Relaxed structures: YZn5

In YZn5, every Zn atom was replaced by Ni, Cu or Ga. Each began in the structure of YZn5, and the atoms and the lattice relaxed within its symmetry.

YCu5 (P6/mmm), relaxed in PBE (GPAW):
{"group": "P6/mmm", "cell": {"a": 5.06, "c": 4.099}, "sites": [["Cu", "2c", "1/3", "2/3", 0], ["Cu", "3g", 0, 0.5, 0.5], ["Y", "1a", 0, 0, 0]]}

YCu5 (P6/mmm), held on the lattice of YZn5, relaxed in PBE (GPAW):
{"group": "P6/mmm", "cell": {"a": 5.312, "c": 4.196}, "sites": [["Cu", "2c", "1/3", "2/3", 0], ["Cu", "3g", 0, 0.5, 0.5], ["Y", "1a", 0, 0, 0]]}
